Relaxed structures: W2Mo4AlGa

The Ga and Al atoms of W2Mo4AlGa were arranged in different patterns on the sites that they share. All patterns used one cell of 24 atoms with 6 of these sites, and the atoms and the lattice relaxed.

W2Mo4AlGa (P-1), Pmmm order, relaxed in r2SCAN:
{"group": "P-1", "cell": {"a": 4.93, "b": 4.934, "c": 4.992, "alpha": 90.01, "beta": 90.01, "gamma": 90.01}, "sites": [["Al", "1g", 0, 0.5, 0.5], ["Ga", "1d", 0.5, 0, 0], ["Mo", "2i", 0.2496, 0.5001, 0.0001], ["Mo", "2i", 0.5, 0.2498, 0.4999], ["W", "2i", 0.0002, 0.9999, 0.7497]]}

W2Mo4AlGa (P-1), Pmmm order, relaxed in PBEsol:
{"group": "P-1", "cell": {"a": 4.906, "b": 4.909, "c": 4.969, "alpha": 90.02, "beta": 90.02, "gamma": 90.01}, "sites": [["Al", "1g", 0, 0.5, 0.5], ["Ga", "1d", 0.5, 0, 0], ["Mo", "2i", 0.2497, 0.5002, 0.9999], ["Mo", "2i", 0.4999, 0.7502, 0.5002], ["W", "2i", 0.0001, 0.9999, 0.7498]]}

W2Mo4AlGa (P1), relaxed in PBEsol:
24
Lattice="4.9089 -4.9077 0 0.0001 4.9077 4.9703 -4.9063 -4.9051 4.9676" pbc="T T T"
W -0.001 -0.003 1.244
Ga 2.455 -4.907 2.485
Mo -1.223 -2.451 2.481
Mo 1.225 -2.453 2.486
Mo 3.681 -2.452 2.488
Al 2.45 -0.004 2.49
W 0.002 -4.909 3.728
W -0.002 0 3.729
Ga -0.002 -7.364 4.973
Mo -2.45 -6.127 4.964
Mo -2.45 -3.681 4.972
Mo 2.458 -3.679 4.967
Al 0.002 -2.452 4.969
Mo -2.454 -1.226 4.97
Mo 2.452 -1.226 4.971
Mo 2.451 1.225 4.969
Ga 0.004 2.459 4.964
W -0.002 -4.907 6.211
W 0.006 0.006 6.211
Al -2.448 0.005 7.449
Mo -1.224 -2.456 7.452
Mo 1.226 -2.454 7.456
Mo -3.677 -2.448 7.451
W 0.006 -4.903 8.692

W2Mo4AlGa (P-1), P-1 order, relaxed in PBEsol:
{"group": "P-1", "cell": {"a": 6.941, "b": 6.985, "c": 8.533, "alpha": 89.41, "beta": 89.99, "gamma": 60.22}, "sites": [["Al", "1h", 0.5, 0.5, 0.5], ["Al", "2i", 0.1666, 0.1667, 0.3325], ["Ga", "1e", 0.5, 0.5, 0], ["Ga", "2i", 0.1666, 0.1666, 0.8342], ["Mo", "2i", 0.0827, 0.5837, 0.4169], ["Mo", "2i", 0.1666, 0.417, 0.0834], ["Mo", "2i", 0.1667, 0.9172, 0.5834], ["Mo", "2i", 0.2502, 0.7499, 0.2501], ["Mo", "2i", 0.4168, 0.9162, 0.0835], ["Mo", "2i", 0.4997, 0.7501, 0.7497], ["W", "2i", 0.0839, 0.833, 0.9166], ["W", "2i", 0.2504, 0.4995, 0.7501], ["W", "2i", 0.4162, 0.1664, 0.5834]]}
